Relaxed structures: Si2N2O

Biaxial strain was applied to Si2N2O in the (001) plane. Positive strain is tensile. The atoms and the rest of the lattice relaxed, so that the only stress is the imposed one.

Si2N2O (Cmc21), -0.5% biaxial strain in the (001) plane, relaxed in PBE (Quantum ESPRESSO):
{"group": "Cmc2_1", "cell": {"a": 8.921, "b": 5.522, "c": 4.904}, "sites": [["N", "8b", 0.2178, 0.1239, 0.1155], ["O", "4a", 0, 0.215, 0.7191], ["Si", "8b", 0.1768, 0.1511, 0.7713]]}

Si2N2O (Cmc21), +0.5% biaxial strain in the (001) plane, relaxed in PBE (Quantum ESPRESSO):
{"group": "Cmc2_1", "cell": {"a": 9.011, "b": 5.577, "c": 4.891}, "sites": [["N", "8b", 0.2206, 0.1232, 0.8851], ["O", "4a", 0, 0.2053, 0.278], ["Si", "8b", 0.1771, 0.1498, 0.2295]]}

Si2N2O (Cmc21), +1% biaxial strain in the (001) plane, relaxed in PBE (Quantum ESPRESSO):
{"group": "Cmc2_1", "cell": {"a": 9.056, "b": 5.605, "c": 4.882}, "sites": [["N", "8b", 0.2217, 0.1229, 0.1147], ["O", "4a", 0, 0.2012, 0.723], ["Si", "8b", 0.1771, 0.1493, 0.7701]]}

Si2N2O (Cmc21), +1% biaxial strain in the (001) plane, other dimensions held, relaxed in PBE (Quantum ESPRESSO):
{"group": "Cmc2_1", "cell": {"a": 9.056, "b": 5.605, "c": 4.898}, "sites": [["N", "8b", 0.2222, 0.1228, 0.1141], ["O", "4a", 0, 0.2002, 0.7243], ["Si", "8b", 0.1773, 0.149, 0.7701]]}
